Relaxed structures: Pd2AgGa

Films of Pd2AgGa with (110) faces were cut to different thicknesses. Each has the bulk's composition, and bare surfaces. The in-plane lattice was held at the bulk's, and all atoms relaxed.

Pd2AgGa (P4/mmm), relaxed in PBEsol:
{"group": "P4/mmm", "cell": {"a": 2.912, "c": 7.006}, "sites": [["Ag", "1c", 0.5, 0.5, 0], ["Ga", "1d", 0.5, 0.5, 0.5], ["Pd", "2g", 0, 0, 0.2795]]}

The (110) surface of Pd2AgGa (P4/mmm), 4.1 Å film, relaxed in r2SCAN:
8
Lattice="7.0479 0 0 0 4.1542 0 0 0 15.059" pbc="T T F"
Ga 3.524 0 6.351
Ag 0 0 6.582
Pd 2.069 2.077 6.571
Pd 4.979 2.077 6.571
Pd 2.069 0 8.488
Pd 4.979 0 8.488
Ag 0 2.077 8.477
Ga 3.524 2.077 8.708

The (110) surface of Pd2AgGa (P4/mmm), 4.1 Å film, relaxed in PBEsol:
8
Lattice="7.0055 0 0 0 4.118 0 0 0 15.059" pbc="T T F"
Ga 3.503 0 6.345
Ag 0 0 6.585
Pd 2.043 2.059 6.585
Pd 4.962 2.059 6.585
Pd 2.043 0 8.474
Pd 4.962 0 8.474
Ag 0 2.059 8.474
Ga 3.503 2.059 8.714

The (110) surface of Pd2AgGa (P4/mmm), 6.2 Å film, relaxed in r2SCAN:
12
Lattice="7.0479 0 0 0 4.1542 0 0 0 17.118" pbc="T T F"
Ga 3.524 0 6.338
Ag 0 0 6.53
Pd 2.059 2.077 6.559
Pd 4.989 2.077 6.559
Pd 1.977 0 8.559
Pd 5.071 0 8.559
Ag 0 2.077 8.559
Ga 3.524 2.077 8.559
Ag 0 0 10.588
Pd 2.059 2.077 10.559
Pd 4.989 2.077 10.559
Ga 3.524 0 10.78

The (110) surface of Pd2AgGa (P4/mmm), 6.2 Å film, relaxed in PBEsol:
12
Lattice="7.0055 0 0 0 4.118 0 0 0 17.118" pbc="T T F"
Ga 3.503 0 6.343
Ag 0 0 6.557
Pd 2.03 2.059 6.577
Pd 4.976 2.059 6.577
Pd 1.958 0 8.559
Pd 5.047 0 8.559
Ag 0 2.059 8.559
Ga 3.503 2.059 8.559
Pd 2.03 2.059 10.541
Pd 4.976 2.059 10.541
Ag 0 0 10.561
Ga 3.503 0 10.775

The (110) surface of Pd2AgGa (P4/mmm), 8.2 Å film, relaxed in r2SCAN:
16
Lattice="7.0479 0 0 0 4.1542 0 0 0 19.1769" pbc="T T F"
Ga 3.524 0 6.282
Ag 0 0 6.489
Pd 2.067 2.077 6.555
Pd 4.981 2.077 6.555
Ag 0 2.077 8.503
Pd 1.967 0 8.556
Pd 5.081 0 8.556
Ga 3.524 2.077 8.582
Ga 3.524 0 10.595
Pd 1.967 2.077 10.621
Pd 5.081 2.077 10.621
Ag 0 0 10.674
Pd 2.067 0 12.622
Pd 4.981 0 12.622
Ag 0 2.077 12.688
Ga 3.524 2.077 12.894

The (110) surface of Pd2AgGa (P4/mmm), 8.2 Å film, relaxed in PBEsol:
16
Lattice="7.0055 0 0 0 4.118 0 0 0 19.1769" pbc="T T F"
Ga 3.503 0 6.298
Ag 0 0 6.524
Pd 2.04 2.059 6.578
Pd 4.966 2.059 6.578
Ag 0 2.059 8.518
Pd 1.943 0 8.564
Pd 5.062 0 8.564
Ga 3.503 2.059 8.588
Ga 3.503 0 10.589
Pd 1.943 2.059 10.613
Pd 5.062 2.059 10.613
Ag 0 0 10.659
Pd 2.04 0 12.598
Pd 4.966 0 12.598
Ag 0 2.059 12.653
Ga 3.503 2.059 12.879
